Monoclinic Zn6TaV3O16 from first principles

This crystal was derived from Zn3V2O8 (Cmce) by replacing 25% of the V by Ta in an ordered pattern.

Structure relaxed by HSE06 in a DFT program. Relaxed separately: r2SCAN and r2SCAN+D3(BJ)-ATM.

Computing times, on virtual CPUs of a shared AMD EPYC server
Method | k-points | One run
HSE06 | 3×3×2 | 87 s on 2 CPUs
r2SCAN | 4×4×3 | 1.9 min on 1 CPU
r2SCAN+D3(BJ)-ATM | 4×4×3 | 81 s on 1 CPU
One run is the wall time to compute the 26-atom cell from scratch, at fixed geometry with those k-points, plus any analysis of its bands, orbitals and charges, which differs between methods. Semilocal runs correct the energies, forces and stresses of HSE06 for a coarse k-mesh, and a single run's time leaves them out.

The HSE06 k-mesh is coarse, which can put its gap about 0.05 eV off.

Method | Band gap (eV) | Formation energy (eV/atom) | Volume per atom (Å³) | Harmonic-mean hole mass (m_e)
HSE06 | 4.68 | −2.065 | 11.49 | n/a
r2SCAN | 3.21 | −2.193 | 11.35 | 1.70
r2SCAN+D3(BJ)-ATM | 3.20 | −2.201 | 11.25 | 1.69

In HSE06 the gap is indirect.

At 0 K, HSE06 finds no imaginary vibration at the zone centre.

data_Zn6TaV3O16
_symmetry_space_group_name_H-M 'Cm'
_symmetry_Int_Tables_number 8
_cell_length_a 11.708
_cell_length_b 6.139
_cell_length_c 8.31
_cell_angle_alpha 90
_cell_angle_beta 90.11
_cell_angle_gamma 90
loop_
_atom_site_label
_atom_site_fract_x
_atom_site_fract_y
_atom_site_fract_z
O1 0.9935 0 0.2348
O2 0.9972 0 0.752
O3 0.4948 0 0.7492
O4 0.5059 0 0.2538
O5 0.2503 0 0.7754
O6 0.7473 0 0.2215
O7 0.2575 0 0.2729
O8 0.754 0 0.7289
O9 0.1188 0.2414 0.51
O10 0.385 0.2796 0.5005
O11 0.3815 0.2236 0.9966
O12 0.1163 0.275 0.0014
Ta1 0.12 0 0.3815
V1 0.8778 0 0.6206
V2 0.3769 0 0.8795
V3 0.6214 0 0.1171
Zn1 0.9924 0 0.9916
Zn2 0.5022 0 0.5031
Zn3 0.1394 0.2528 0.7547
Zn4 0.3635 0.2518 0.2459

Ta has 4 O at 1.83 to 1.92 Å; V has 4 O at 1.68 to 1.77 Å; Zn has 6 O at 1.99 to 2.28 Å.